Relaxed structures: NbPt2Si3

In NbPt2Si3, one Si atom in 12 (next to 1 Nb, 5 Pt and 2 Si) was replaced by Zn, Ge or As. All runs used one cell of 24 atoms, in which the atoms and the lattice relaxed.

NbPt2Si3 (Pmc21), relaxed in PBEsol:
{"group": "Pmc2_1", "cell": {"a": 3.553, "b": 9.286, "c": 5.485}, "sites": [["Nb", "2a", 0, 0.3965, 0.4985], ["Pt", "2a", 0, 0.2814, 0.0012], ["Pt", "2b", 0.5, 0.0325, 0.9956], ["Si", "2a", 0, 0.1219, 0.6543], ["Si", "2b", 0.5, 0.2188, 0.3139], ["Si", "2b", 0.5, 0.43, 0.8352]]}

Zn substituting for Si (next to 1 Nb, 5 Pt and 2 Si) in NbPt2Si3 (Pmc21), 1 in 12, relaxed in PBEsol:
24
Lattice="-3.5442 0.0148 -5.4905 3.5442 0.0148 -5.4905 0 -9.3513 0.025" pbc="T T T"
Nb 0 -3.634 -10.943
Zn 0 -8.25 -9.095
Nb 0 -5.589 -8.217
Pt 0 -2.611 -8.223
Si -1.773 -4.001 -7.321
Si 1.773 -4.001 -7.321
Si -1.768 -7.33 -7.223
Si 1.768 -7.33 -7.223
Si 0 -1.114 -6.362
Pt 0 -6.684 -5.501
Nb 0 -3.675 -5.457
Pt -1.718 -9.02 -5.415
Pt 1.718 -9.02 -5.415
Si -1.784 -5.324 -4.592
Si 1.784 -5.324 -4.592
Si -1.767 -1.987 -4.447
Si 1.767 -1.987 -4.447
Si 0 -8.211 -3.606
Nb 0 -5.648 -2.734
Pt 0 -2.675 -2.731
Pt -1.671 -0.341 -2.649
Pt 1.671 -0.341 -2.649
Si 0 -1.104 -0.823
Pt 0 -6.67 -0.064

Ge substituting for Si (next to 1 Nb, 5 Pt and 2 Si) in NbPt2Si3 (Pmc21), 1 in 12, relaxed in PBEsol:
24
Lattice="-3.5627 0.0081 -5.4953 3.5627 0.0081 -5.4953 0 -9.3028 0.0138" pbc="T T T"
Nb 0 -3.663 -10.977
Ge 0 -8.165 -9.073
Nb 0 -5.593 -8.224
Pt 0 -2.606 -8.247
Si -1.78 -3.987 -7.335
Si 1.78 -3.987 -7.335
Si -1.797 -7.252 -7.19
Si 1.797 -7.252 -7.19
Si 0 -1.133 -6.35
Pt -1.755 -8.998 -5.461
Pt 1.755 -8.998 -5.461
Pt 0 -6.668 -5.498
Nb 0 -3.681 -5.486
Si -1.782 -5.281 -4.578
Si 1.782 -5.281 -4.578
Si -1.778 -2.03 -4.467
Si 1.778 -2.03 -4.467
Si 0 -8.161 -3.598
Pt 0 -2.636 -2.75
Nb 0 -5.61 -2.739
Pt -1.72 -0.33 -2.707
Pt 1.72 -0.33 -2.707
Si 0 -1.127 -0.848
Pt 0 -6.647 -0.029

As substituting for Si (next to 1 Nb, 5 Pt and 2 Si) in NbPt2Si3 (Pmc21), 1 in 12, relaxed in PBEsol:
24
Lattice="-3.5796 0.0101 -5.4972 3.5796 0.0101 -5.4972 0 -9.2676 0.017" pbc="T T T"
As 0 -8.116 -9.042
Pt 0 -2.592 -8.26
Nb 0 -5.585 -8.23
Si -1.786 -3.96 -7.35
Si 1.786 -3.96 -7.35
Si -1.825 -7.195 -7.158
Si 1.825 -7.195 -7.158
Si 0 -1.138 -6.346
Pt -1.754 -8.97 -5.469
Pt 1.754 -8.97 -5.469
Pt 0 -6.65 -5.496
Nb 0 -3.671 -5.502
Si -1.782 -5.248 -4.572
Si 1.782 -5.248 -4.572
Si -1.787 -2.043 -4.478
Si 1.787 -2.043 -4.478
Si 0 -8.132 -3.579
Pt 0 -2.61 -2.758
Nb 0 -5.588 -2.74
Pt -1.739 -0.333 -2.718
Pt 1.739 -0.333 -2.718
Si 0 -1.117 -0.859
Pt 0 -6.627 -0.007
Nb 0 -3.676 0.002
